Crystal record: KLaHfZrO6 (F-43m)

KLaHfZrO6 was modelled from KLaHfSnO6 (F-43m) by replacing Sn by Zr.

Structure relaxed by PBEsol in the program GPAW. Also run on that structure: r2SCAN (VASP). Relaxed separately: the machine-learned potential MACE-MPA-0.

Computing times, on virtual CPUs of a shared server
Method | k-points | One run
PBEsol (GPAW) | 7×7×7 | 3.4 min on 2 CPUs
r2SCAN (VASP) | 7×7×7 | not given
MACE-MPA-0 | n/a | under 1 s on 1 CPU
One run is the wall time to compute the 10-atom cell from scratch, at fixed geometry with those k-points, plus any analysis of its bands, orbitals and charges, which differs between methods.

A machine-learned potential finds that this structure, once disturbed, distorts and gains at least 89 meV per atom.

The crystal is cubic (F-43m). Its primitive cell in POSCAR format:
KLaHfZrO6
1.0
0 4.1082 4.1082
4.1082 0 4.1082
4.1082 4.1082 0
O K Zr La Hf
6 1 1 1 1
Direct
0.7501 0.2499 0.2499
0.2499 0.7501 0.7501
0.2499 0.7501 0.2499
0.7501 0.2499 0.7501
0.2499 0.2499 0.7501
0.7501 0.7501 0.2499
0.75 0.75 0.75
0.5 0.5 0.5
0.25 0.25 0.25
0 0 0

Hf has 6 O at 2.05 Å; Zr has 6 O at 2.06 Å.

Property | Method and value
Band gap (eV) | PBEsol gives 2.70, r2SCAN gives 3.21
Formation energy (eV/atom) | PBEsol gives −3.188, MACE-MPA-0 gives −3.278
Volume per atom (Å³) | PBEsol gives 13.87, MACE-MPA-0 gives 14.27

In PBEsol the gap is nearly direct; the valence edge is mainly O p; the conduction edge is mainly La f.

At 0 K, MACE-MPA-0 finds it unstable, with imaginary vibration at the zone centre (down to 236i cm⁻¹).